Relaxed structures: AlAs

In AlAs, a fraction x of the As atoms was replaced by Sb. Every composition used one cell of 8 atoms with 4 of these sites, and the atoms and the lattice relaxed.

AlAs (F-43m), relaxed in WC (GPAW):
{"group": "F-43m", "cell": {"a": 5.683}, "sites": [["Al", "4a", 0, 0, 0], ["As", "4d", 0.25, 0.25, 0.75]]}

Al4SbAs3 (P-43m), relaxed in r2SCAN (our DFT code):
{"group": "P-43m", "cell": {"a": 5.804}, "sites": [["Al", "4e", 0.2591, 0.2591, 0.2591], ["As", "3c", 0, 0.5, 0.5], ["Sb", "1a", 0, 0, 0]]}

Al4SbAs3 (P-43m), relaxed in revTPSS (VASP):
{"group": "P-43m", "cell": {"a": 5.81}, "sites": [["Al", "4e", 0.2593, 0.2593, 0.2593], ["As", "3c", 0, 0.5, 0.5], ["Sb", "1a", 0, 0, 0]]}

Al2SbAs (P-4m2), relaxed in WC (GPAW):
{"group": "P-4m2", "cell": {"a": 4.183, "c": 5.923}, "sites": [["Al", "2g", 0, 0.5, 0.2314], ["As", "1b", 0.5, 0.5, 0], ["Sb", "1d", 0, 0, 0.5]]}

Al2SbAs (P-4m2), relaxed in revTPSS (VASP):
{"group": "P-4m2", "cell": {"a": 4.193, "c": 5.939}, "sites": [["Al", "2g", 0, 0.5, 0.2306], ["As", "1b", 0.5, 0.5, 0], ["Sb", "1d", 0, 0, 0.5]]}

Al4Sb3As (P-43m), relaxed in r2SCAN (our DFT code):
{"group": "P-43m", "cell": {"a": 6.053}, "sites": [["Al", "4e", 0.2598, 0.2598, 0.7402], ["As", "1b", 0.5, 0.5, 0.5], ["Sb", "3d", 0, 0, 0.5]]}

Al4Sb3As (P-43m), relaxed in revTPSS (VASP):
{"group": "P-43m", "cell": {"a": 6.056}, "sites": [["Al", "4e", 0.26, 0.26, 0.74], ["As", "1b", 0.5, 0.5, 0.5], ["Sb", "3d", 0, 0, 0.5]]}

AlSb (F-43m), relaxed in WC (GPAW):
{"group": "F-43m", "cell": {"a": 6.153}, "sites": [["Al", "4a", 0, 0, 0], ["Sb", "4d", 0.25, 0.25, 0.75]]}

AlSb (F-43m), relaxed in revTPSS (VASP):
{"group": "F-43m", "cell": {"a": 6.18}, "sites": [["Al", "4a", 0, 0, 0], ["Sb", "4d", 0.25, 0.25, 0.75]]}
